Relaxed structures: Ga7P6As

One point defect at a time was put into Ga7P6As: Ga-on-P antisite (site 1 of 6); P-on-Ga antisite (site 2 of 7); Cu interstitial. The perfect cell has 42 atoms. Its lattice was held, and the atoms relaxed.

A neutral Ga-on-P antisite (site 1 of 6) in Ga7P6As (R3m), 42-atom cell, relaxed in r2SCAN:
42
Lattice="5.8146 -3.3571 0 5.8146 3.3571 0 -1.9382 1.119 22.1538" pbc="T T T"
Ga 7.733 0.011 0.051
P 3.877 -2.225 0.782
P 1.927 1.112 0.782
P 5.789 1.134 0.791
Ga 3.887 -2.224 3.124
Ga 1.931 1.103 3.124
Ga 5.789 1.134 3.13
As 5.82 -1.109 3.994
As 3.856 2.25 3.995
As 7.746 2.228 3.994
Ga 5.815 -1.116 6.426
Ga 3.87 2.242 6.427
Ga 7.751 2.236 6.426
P -0.002 0.001 7.187
P 3.874 0.001 7.187
P 7.751 0.001 7.197
Ga 0.002 0 9.539
Ga 3.877 -0.002 9.539
Ga 7.756 -0.002 9.546
P 3.88 -2.239 10.311
P 1.941 1.117 10.311
P 5.817 1.118 10.302
Ga 3.882 -2.241 12.664
Ga 1.944 1.115 12.664
Ga 5.82 1.116 12.651
P 5.82 -1.118 13.425
P 3.887 2.232 13.425
P 7.755 2.233 13.425
Ga 5.823 -1.114 15.78
Ga 3.897 2.226 15.778
Ga 7.753 2.228 15.78
P 7.777 -0.014 16.543
P 0.01 0.009 16.553
P 3.874 -0.013 16.553
Ga 0.01 0.034 18.903
Ga 3.852 -0.026 18.903
Ga 7.776 -0.014 18.888
P 1.945 1.122 19.743
P 9.692 1.111 19.743
Ga 5.822 1.115 19.833
Ga 1.929 1.126 22.134
Ga 9.68 1.124 22.134

A neutral Ga-on-P antisite (site 1 of 6) in Ga7P6As (R3m), 42-atom cell, relaxed in PBEsol:
42
Lattice="5.8018 -3.3497 0 5.8018 3.3497 0 -1.9339 1.1166 22.1027" pbc="T T T"
Ga 7.715 0.012 0.053
P 3.867 -2.219 0.775
P 1.921 1.11 0.775
P 5.774 1.133 0.784
Ga 3.88 -2.218 3.112
Ga 1.927 1.099 3.112
Ga 5.775 1.132 3.118
As 5.809 -1.105 3.986
As 3.845 2.246 3.987
As 7.729 2.221 3.986
Ga 5.804 -1.113 6.415
Ga 3.862 2.237 6.416
Ga 7.734 2.23 6.415
P -0.002 0.001 7.172
P 3.866 0.001 7.172
P 7.734 0.001 7.184
Ga 0.003 0 9.52
Ga 3.869 -0.002 9.52
Ga 7.74 -0.002 9.529
P 3.872 -2.234 10.289
P 1.937 1.114 10.289
P 5.804 1.115 10.278
Ga 3.874 -2.236 12.638
Ga 1.94 1.113 12.638
Ga 5.808 1.113 12.623
P 5.808 -1.115 13.394
P 3.879 2.227 13.394
P 7.737 2.227 13.394
Ga 5.811 -1.111 15.744
Ga 3.89 2.22 15.743
Ga 7.735 2.222 15.744
P 0.01 0.009 16.515
P 3.865 -0.013 16.515
P 7.761 -0.015 16.504
Ga 7.758 -0.013 18.845
Ga 0.01 0.032 18.862
Ga 3.845 -0.025 18.862
P 1.942 1.121 19.695
P 9.67 1.108 19.695
Ga 5.809 1.112 19.787
Ga 1.923 1.124 22.076
Ga 9.658 1.122 22.076

A neutral P-on-Ga antisite (site 2 of 7) in Ga7P6As (R3m), 42-atom cell, relaxed in r2SCAN:
42
Lattice="5.8146 -3.3571 0 5.8146 3.3571 0 -1.9382 1.119 22.1538" pbc="T T T"
P 3.871 -2.235 0.731
P 1.935 1.12 0.728
P 5.812 1.121 0.728
Ga 3.871 -2.235 3.089
Ga 1.936 1.118 3.087
Ga 5.815 1.121 3.087
As 1.936 -1.118 3.969
As 5.813 -1.118 3.961
As 3.874 2.239 3.961
Ga 1.937 -1.118 6.413
Ga 5.814 -1.118 6.407
Ga 3.875 2.238 6.407
P -0.002 0.001 7.182
P 3.876 0.001 7.184
P 7.752 0 7.184
Ga 0.001 -0.001 9.543
Ga 3.879 -0.001 9.545
Ga 7.755 -0.001 9.545
P 3.879 -2.239 10.322
P 1.94 1.118 10.323
P 5.817 1.118 10.323
Ga 3.879 -2.24 12.682
Ga 1.941 1.118 12.683
Ga 5.817 1.118 12.683
P 1.941 -1.121 13.46
P 5.817 -1.121 13.462
P 3.879 2.237 13.462
Ga 1.951 -1.126 15.818
Ga 5.819 -1.114 15.822
Ga 3.874 2.231 15.822
P 0.007 -0.004 16.576
P 3.881 -0.003 16.599
P 7.757 -0.002 16.599
P -0.001 0.001 18.978
Ga 3.875 0 18.954
Ga 7.752 0.001 18.954
P 5.813 1.059 19.747
P 1.99 1.15 19.747
P 3.814 -2.202 19.755
Ga 3.871 -2.235 22.11
Ga 1.935 1.12 22.106
Ga 5.812 1.121 22.106

A neutral P-on-Ga antisite (site 2 of 7) in Ga7P6As (R3m), 42-atom cell, relaxed in PBEsol:
42
Lattice="5.8018 -3.3497 0 5.8018 3.3497 0 -1.9339 1.1166 22.1027" pbc="T T T"
P 3.862 -2.23 0.722
P 1.929 1.121 0.718
P 5.795 1.118 0.718
Ga 3.861 -2.229 3.075
Ga 1.931 1.117 3.072
Ga 5.8 1.119 3.072
As 1.93 -1.114 3.959
As 5.799 -1.115 3.953
As 3.865 2.235 3.953
Ga 1.932 -1.116 6.4
Ga 5.801 -1.116 6.396
Ga 3.866 2.234 6.396
P -0.002 0.001 7.169
P 3.867 0.001 7.17
P 7.735 0 7.17
Ga 0.002 -0.001 9.526
Ga 3.871 -0.001 9.527
Ga 7.739 -0.002 9.527
P 3.871 -2.235 10.303
P 1.937 1.115 10.303
P 5.805 1.115 10.303
Ga 3.872 -2.236 12.657
Ga 1.939 1.115 12.659
Ga 5.806 1.113 12.659
P 1.937 -1.118 13.433
P 5.806 -1.122 13.436
P 3.874 2.232 13.436
Ga 1.948 -1.125 15.786
Ga 5.809 -1.115 15.791
Ga 3.87 2.226 15.791
P 0.011 -0.006 16.555
P 3.874 -0.004 16.56
P 7.743 -0.003 16.56
P -0.004 0.002 18.933
Ga 3.864 0.001 18.908
Ga 7.733 0.003 18.908
P 3.818 -2.204 19.702
P 1.968 1.14 19.69
P 5.799 1.075 19.69
Ga 1.926 1.117 22.046
Ga 5.797 1.123 22.046
Ga 3.863 -2.23 22.053

A neutral Cu interstitial in Ga7P6As (R3m), 42-atom cell, relaxed in r2SCAN:
43
Lattice="5.8146 -3.3571 0 5.8146 3.3571 0 -1.9382 1.119 22.1538" pbc="T T T"
P 3.922 -2.263 0.693
P 1.982 1.092 0.693
P 5.858 1.094 0.674
Ga 3.92 -2.264 3.04
Ga 1.982 1.094 3.04
Ga 5.857 1.094 3.023
As 5.858 -1.137 3.906
As 3.925 2.21 3.906
As 7.791 2.209 3.906
Ga 1.984 -1.137 6.343
Ga 5.853 -1.15 6.343
Ga 3.91 2.218 6.345
P 3.924 -0.022 7.161
P 7.789 -0.021 7.163
P 5.858 3.327 7.161
Cu 5.857 1.094 7.966
Ga 7.824 -0.041 9.55
Ga 0.046 0.003 9.551
Ga 3.897 -0.042 9.551
P 3.923 -2.265 10.329
P 1.985 1.092 10.329
P 5.861 1.092 10.356
Ga 3.924 -2.265 12.693
Ga 1.986 1.091 12.693
Ga 5.862 1.091 12.739
P 5.863 -1.155 13.469
P 1.993 -1.143 13.469
P 3.917 2.215 13.469
Ga 1.987 -1.143 15.826
Ga 5.86 -1.149 15.826
Ga 3.919 2.214 15.826
P 3.924 -0.025 16.593
P 7.796 -0.025 16.592
P 5.86 3.328 16.593
Ga 3.925 -0.026 18.949
Ga 7.8 -0.027 18.949
Ga 5.862 3.328 18.949
P 3.924 -2.264 19.715
P 1.985 1.091 19.715
P 5.864 1.091 19.72
Ga -1.894 1.096 22.071
Ga 1.98 1.092 22.071
Ga 5.862 1.092 22.074

A neutral Cu interstitial in Ga7P6As (R3m), 42-atom cell, relaxed in PBEsol:
43
Lattice="5.8018 -3.3497 0 5.8018 3.3497 0 -1.9339 1.1166 22.1027" pbc="T T T"
P 3.913 -2.258 0.69
P 1.978 1.09 0.69
P 5.845 1.092 0.669
Ga 3.912 -2.259 3.033
Ga 1.978 1.091 3.033
Ga 5.844 1.092 3.011
As 5.846 -1.134 3.901
As 3.918 2.204 3.903
As 7.772 2.204 3.901
Ga 5.841 -1.137 6.335
Ga 3.911 2.208 6.34
Ga 7.773 2.21 6.335
P 0.044 -0.018 7.15
P 3.905 -0.029 7.15
P 7.781 -0.026 7.15
Cu 5.842 1.093 7.954
Ga 0.047 -0.001 9.536
Ga 3.892 -0.04 9.536
Ga 7.805 -0.04 9.535
P 3.915 -2.26 10.303
P 1.981 1.089 10.303
P 5.849 1.089 10.334
Ga 3.915 -2.26 12.661
Ga 1.981 1.089 12.661
Ga 5.85 1.089 12.711
P 5.849 -1.154 13.434
P 1.99 -1.139 13.434
P 3.907 2.211 13.433
Ga 1.983 -1.14 15.786
Ga 5.847 -1.147 15.786
Ga 3.91 2.209 15.785
P 7.778 -0.025 16.55
P 3.916 -0.024 16.551
P 5.847 3.321 16.551
Ga 3.916 -0.026 18.902
Ga 7.782 -0.027 18.902
Ga 5.849 3.321 18.902
P 3.915 -2.259 19.667
P 1.98 1.089 19.667
P 5.851 1.088 19.672
Ga -1.89 1.094 22.017
Ga 1.975 1.09 22.017
Ga 5.85 1.089 22.021
